Relaxed structures: ZnSnCSe

A uniaxial stress strained ZnSnCSe along [010]. Positive strain is tensile. Indices refer to the conventional cell of the ordered crystal (I212121). On the tetragonal axes of the simpler crystal in which Zn and Sn aren't told apart, [010] is of the type <110>. The atoms and the rest of the lattice relaxed, so that the only stress is the imposed one.

ZnSnCSe (I212121), -1.5% uniaxial strain along [010], relaxed in PBE (GPAW):
{"group": "I2_12_12_1", "cell": {"a": 5.246, "b": 5.282, "c": 11.444}, "sites": [["C", "4a", 0.2471, 0, 0.25], ["Se", "4b", 0.25, 0.4702, 0.5], ["Sn", "4c", 0, 0.25, 0.8477], ["Zn", "4c", 0, 0.25, 0.3281]]}

ZnSnCSe (I212121), -0.75% uniaxial strain along [010], relaxed in PBE (GPAW):
{"group": "I2_12_12_1", "cell": {"a": 5.259, "b": 5.286, "c": 11.427}, "sites": [["C", "4b", 0.25, 0.0023, 0.5], ["Se", "4a", 0.2195, 0.5, 0.25], ["Sn", "4c", 0, 0.25, 0.9021], ["Zn", "4c", 0, 0.25, 0.4223]]}

ZnSnCSe (I212121), +0.75% uniaxial strain along [010], relaxed in PBE (GPAW):
{"group": "I2_12_12_1", "cell": {"a": 5.215, "b": 5.366, "c": 11.397}, "sites": [["C", "4b", 0.25, 0.0013, 0.5], ["Se", "4a", 0.2179, 0.5, 0.25], ["Sn", "4c", 0, 0.25, 0.9017], ["Zn", "4c", 0, 0.25, 0.4233]]}

ZnSnCSe (I212121), +1.5% uniaxial strain along [010], relaxed in PBE (GPAW):
{"group": "I2_12_12_1", "cell": {"a": 5.193, "b": 5.406, "c": 11.383}, "sites": [["C", "4b", 0.25, 0.0007, 0.5], ["Se", "4a", 0.2172, 0.5, 0.25], ["Sn", "4c", 0, 0.25, 0.9014], ["Zn", "4c", 0, 0.25, 0.4237]]}

ZnSnCSe (I212121), +1.5% uniaxial strain along [010], other dimensions held, relaxed in PBE (GPAW):
{"group": "I2_12_12_1", "cell": {"a": 5.237, "b": 5.406, "c": 11.412}, "sites": [["C", "4b", 0.25, 0.0011, 0.5], ["Se", "4a", 0.2188, 0.5, 0.25], ["Sn", "4c", 0, 0.25, 0.9018], ["Zn", "4c", 0, 0.25, 0.4235]]}
